Relaxed structures: Mn2FePb

In Mn2FePb, a fraction x of the Pb atoms was replaced by Al. Every composition used one cell of 8 atoms with 2 of these sites, and the atoms and the lattice relaxed.

Mn2FePb (P4/mmm), spin-polarized, relaxed in LDA (VASP) (doubtful):
{"group": "P4/mmm", "cell": {"a": 3.766, "c": 3.785}, "sites": [["Fe", "1a", 0, 0, 0], ["Mn", "2e", 0, 0.5, 0.5], ["Pb", "1c", 0.5, 0.5, 0]]}

Mn2FePb (P4/mmm), spin-polarized, relaxed in mBEEF (VASP) (doubtful):
{"group": "P4/mmm", "cell": {"a": 4.097, "c": 4.017}, "sites": [["Fe", "1a", 0, 0, 0], ["Mn", "2e", 0, 0.5, 0.5], ["Pb", "1c", 0.5, 0.5, 0]]}

Mn4Fe2AlPb (I4/mmm), spin-polarized, relaxed in LDA (VASP) (doubtful: it relaxed to a cell whose proportions differ from the given one's by over 8%):
{"group": "I4/mmm", "cell": {"a": 5.159, "c": 7.396}, "sites": [["Al", "2a", 0, 0, 0], ["Fe", "4c", 0, 0.5, 0], ["Mn", "8f", 0.25, 0.25, 0.25], ["Pb", "2b", 0, 0, 0.5]]}

Mn4Fe2AlPb (I4/mmm), spin-polarized, relaxed in r2SCAN (our DFT code) (doubtful):
{"group": "I4/mmm", "cell": {"a": 5.633, "c": 7.608}, "sites": [["Al", "2a", 0, 0, 0], ["Fe", "4c", 0, 0.5, 0], ["Mn", "8f", 0.25, 0.25, 0.25], ["Pb", "2b", 0, 0, 0.5]]}

Mn4Fe2AlPb (I4/mmm), spin-polarized, relaxed in mBEEF (VASP) (doubtful):
{"group": "I4/mmm", "cell": {"a": 5.713, "c": 7.09}, "sites": [["Al", "2a", 0, 0, 0], ["Fe", "4c", 0, 0.5, 0], ["Mn", "8f", 0.25, 0.25, 0.25], ["Pb", "2b", 0, 0, 0.5]]}

Mn4Fe2AlPb (I4/mmm), spin-polarized, relaxed in HSE06 (our DFT code) (doubtful):
{"group": "I4/mmm", "cell": {"a": 5.823, "c": 7.887}, "sites": [["Al", "2a", 0, 0, 0], ["Fe", "4c", 0, 0.5, 0], ["Mn", "8f", 0.25, 0.25, 0.25], ["Pb", "2b", 0, 0, 0.5]]}

Mn2FeAl (P4/mmm), spin-polarized, relaxed in LDA (VASP):
{"group": "P4/mmm", "cell": {"a": 3.9, "c": 2.904}, "sites": [["Al", "1c", 0.5, 0.5, 0], ["Fe", "1a", 0, 0, 0], ["Mn", "2e", 0, 0.5, 0.5]]}
